Crystal record: Ca2Cu3O5 (Immm)

Ca2Cu3O5 was derived from Sr2Cu3O5 (Immm) by replacing Sr by Ca.

Structure relaxed by PBEsol in the program VASP. Relaxed separately: the machine-learned potential MACE-MPA-0.

Computing times, on virtual CPUs of a shared server
Method | k-points | One run
PBEsol (VASP) | 8×8×8 | 3.9 min on 2 CPUs
MACE-MPA-0 | n/a | under 1 s on 1 CPU
One run is the wall time to compute the 10-atom cell from scratch, at fixed geometry with those k-points, plus any analysis of its bands, orbitals and charges, which differs between methods.

A machine-learned potential finds that this structure, once disturbed, distorts and gains at least 37 meV per atom. The density of states is a broadened average over interpolated bands, and can be 20% or more from the value at the Fermi level itself. The orbitals' densities at the program's own Fermi level add up to more than the PBEsol density of states. Two such values in three are over 10% too low, and some by half.

The crystal is orthorhombic (Immm). Its primitive cell in POSCAR format:
Ca2Cu3O5
1.0
0 0 -3.144
0 -3.8407 0
-9.197 1.9204 1.572
O Cu Ca
5 3 2
Direct
0.8966 0.8966 0.7931
0.1034 0.1034 0.2069
0 0.5 0
0.2095 0.7095 0.419
0.7905 0.2905 0.581
0 0 0
0.2091 0.2091 0.4182
0.7909 0.7909 0.5818
0.6033 0.6033 0.2066
0.3967 0.3967 0.7934

Property | Method and value
Formation energy (eV/atom) | PBEsol gives −1.569, MACE-MPA-0 gives −1.622
Volume per atom (Å³) | PBEsol gives 11.11, MACE-MPA-0 gives 11.57
Density of states within 0.4 eV of E_F (states/eV per atom) | PBEsol gives 0.41

It has no band gap in PBEsol, and the states at the Fermi level are mainly Cu d and O p.

At 0 K, MACE-MPA-0 finds it unstable, with imaginary vibration at the zone centre (down to 121i cm⁻¹).